Relaxed structures: In6GaP2As5

One point defect at a time was put into In6GaP2As5: In vacancy (site 4 of 6); As interstitial. The perfect cell has 42 atoms. Its lattice was held, and the atoms relaxed.

In6GaP2As5 (Cm), relaxed in PBEsol (VASP):
{"group": "Cm", "cell": {"a": 7.316, "b": 4.224, "c": 24.256, "beta": 95.77}, "sites": [["As", "2a", 0.0027, 0, 0.0081], ["As", "2a", 0.0712, 0.5, 0.7134], ["As", "2a", 0.1423, 0, 0.4268], ["As", "2a", 0.2131, 0.5, 0.1395], ["As", "2a", 0.2869, 0, 0.8608], ["Ga", "2a", 0.0365, 0, 0.1099], ["In", "2a", 0.1073, 0.5, 0.8221], ["In", "2a", 0.1786, 0, 0.5356], ["In", "2a", 0.2496, 0.5, 0.249], ["In", "2a", 0.3232, 0, 0.9697], ["In", "2a", 0.3916, 0.5, 0.6746], ["In", "2a", 0.4628, 0, 0.3882], ["P", "2a", 0.3565, 0.5, 0.5693], ["P", "2a", 0.4276, 0, 0.2828]]}

A neutral In vacancy (site 4 of 6) in In6GaP2As5 (Cm), 42-atom cell, spin-polarized, relaxed in PBEsol (VASP):
41
Lattice="6.3357 -3.6579 0 6.3357 3.6579 0 -2.1119 1.2193 24.1335" pbc="T T T"
As 0 0 0.205
As 4.22 0 0.192
As 8.446 0.003 0.192
Ga 0.004 -0.002 2.689
Ga 4.225 -0.002 2.673
Ga 8.45 0 2.673
As 4.222 -2.437 3.42
As 2.121 1.222 3.42
As 6.338 1.21 3.42
In 4.225 -2.439 6.1
In 2.125 1.222 6.1
In 6.34 1.207 6.1
P 2.102 -1.214 6.92
P 6.342 -1.242 6.928
P 4.247 2.444 6.928
In 6.349 -1.382 9.516
In 1.987 -1.147 9.506
In 4.371 2.508 9.516
As 4.235 -0.01 10.301
As 8.461 -0.005 10.301
As 0.018 -0.01 10.874
In 4.216 -0.002 12.97
In 8.446 0.008 12.97
P 4.35 -2.512 13.575
P 1.979 1.153 13.565
P 6.327 1.367 13.565
In 4.223 -2.438 16.087
In 2.088 1.217 16.081
In 6.326 1.241 16.081
As 2.104 -1.215 17.119
As 6.326 -1.209 17.116
As 4.21 2.442 17.116
In 6.331 -1.209 19.749
In 4.213 2.438 19.749
In 2.111 -1.219 19.751
As -0.006 0.004 20.716
As 4.219 0.002 20.732
As 8.443 0.003 20.732
In -0.005 0.003 23.368
In 4.222 -0.001 23.38
In 8.448 0.002 23.38

A neutral As interstitial in In6GaP2As5 (Cm), 42-atom cell, spin-polarized, relaxed in PBEsol (VASP):
43
Lattice="6.3357 -3.6579 0 6.3357 3.6579 0 -2.1119 1.2193 24.1335" pbc="T T T"
As 4.233 -0.044 0.157
As 8.439 -0.048 0.167
As 6.334 3.588 0.187
Ga 0.001 0.02 2.621
Ga 4.227 0.03 2.594
Ga 8.447 0.026 2.607
As 4.224 -2.392 3.293
As 2.115 1.255 3.299
As 6.335 1.251 3.308
In 4.222 -2.251 5.91
In 2.109 1.381 5.918
In 6.337 1.378 5.924
P 6.343 -1.05 6.74
P 2.102 -1.047 6.738
P 4.223 2.634 6.686
In 4.224 2.764 9.195
In 2.05 -0.956 9.263
In 6.4 -0.958 9.265
As 4.225 0.294 9.996
As -0.027 0.288 10.236
As 8.475 0.29 10.236
In 4.219 0.821 12.485
In 0.133 0.37 12.853
In 8.31 0.371 12.853
P 2.102 1.655 13.716
P 6.339 1.653 13.716
P 10.558 0.766 14.051
As 4.226 -0.697 14.512
In 2.187 0.841 16.208
In 6.261 0.839 16.209
In 10.562 0.685 16.629
As 6.393 -1.604 17.203
As 8.393 2.054 17.199
As 4.225 1.916 17.423
In 6.364 -1.422 19.824
In 8.422 2.238 19.821
In 4.225 2.179 20.016
As 4.225 -0.276 20.805
As 8.442 -0.18 20.783
As 6.344 3.475 20.786
In 4.225 -0.089 23.412
In 8.438 -0.049 23.393
In 6.343 3.605 23.398
